Crystal record: GeHf3C3Sn (Pmm2)

This crystal was built from GeSi3C3Sn (Pmm2; itself made from SiC by substitution) by replacing Si by Hf.

Our DFT code relaxed the cell in r2SCAN+rVV10, with our DFT code's soft PAW datasets, plane waves to 500 eV, Gaussian smearing of 0.1 eV. That geometry also served for the hybrid HSE06 (our DFT code). A copy was also relaxed with rVV10 (our DFT code).

Computing times, on virtual CPUs of a shared AMD EPYC server
Method | k-points | One run
r2SCAN+rVV10 (our DFT code) | 10×10×3 | 2.3 min on 1 CPU
rVV10 (our DFT code) | 10×10×3 | 1.8 min on 1 CPU
HLE17 (VASP) | 10×10×3 | not given
SCAN (VASP) | 10×10×3 | not given
HSE06 (our DFT code) | 8×8×3 | 2.4 min on 4 CPUs
One run is the wall time to compute the 8-atom cell from scratch, at fixed geometry with those k-points, plus any analysis of its bands, orbitals and charges, which differs between methods.

An atom moved by 0.8 Å as the cell relaxed, so its bonds may not be those that it was built with. The cell's proportions changed by 30% as it relaxed. A machine-learned potential finds that this structure, once disturbed, distorts and gains at least 42 meV per atom. The formation energy's elemental references include diamond-cubic C. HSE06 tends to make a metal's bands too wide and its moments too large, so a GGA is often nearer to measurement. The density of states is a broadened average over interpolated bands, and can be 20% or more from the value at the Fermi level itself.

The crystal is orthorhombic (Pmm2). Its primitive cell in POSCAR format:
GeHf3C3Sn
1.0
3.5959 0 0
0 3.5167 0
0 0 11.5212
C Hf Ge Sn
3 3 1 1
Direct
0 0 0.9998
0.5 0.5 0.2151
0.5 0.5 0.7818
0 0.5 0.6873
0.5 0 0.8908
0 0.5 0.1059
0 0 0.4963
0.5 0 0.323

Property | r2SCAN+rVV10 | HSE06 | rVV10
Formation energy (eV/atom) | −0.123 | n/a | −0.049
Volume per atom (Å³) | 18.21 | n/a | 18.97
Density of states at E_F (states/eV per atom) | 0.42 | 0.32 | 0.46
Highest phonon at Γ (cm⁻¹) | 684 | n/a | 652

It has no band gap in r2SCAN+rVV10. It has none in HSE06 either.

At 0 K, r2SCAN+rVV10 finds no imaginary vibration at the zone centre, though rVV10 finds it unstable against strain.